Relaxed structures: MgGa2O4

In MgGa2O4, every O atom was replaced by S or Se. Each began in the structure of MgGa2O4, and the atoms and the lattice relaxed within its symmetry.

MgGa2S4 (Cmcm), unstable to distortion according to a learned potential, relaxed in PBEsol:
{"group": "Cmcm", "cell": {"a": 3.564, "b": 11.744, "c": 11.617}, "sites": [["Ga", "8f", 0, 0.3613, 0.5693], ["Mg", "4c", 0, 0.1015, 0.75], ["S", "4a", 0, 0, 0], ["S", "4c", 0, 0.4521, 0.75], ["S", "8f", 0, 0.2793, 0.1159]]}

MgGa2Se4 (Cmcm), unstable to distortion according to a learned potential, relaxed in PBEsol:
{"group": "Cmcm", "cell": {"a": 3.771, "b": 12.424, "c": 12.199}, "sites": [["Ga", "8f", 0, 0.3619, 0.568], ["Mg", "4c", 0, 0.1002, 0.75], ["Se", "4a", 0, 0, 0], ["Se", "4c", 0, 0.4525, 0.75], ["Se", "8f", 0, 0.2793, 0.1183]]}
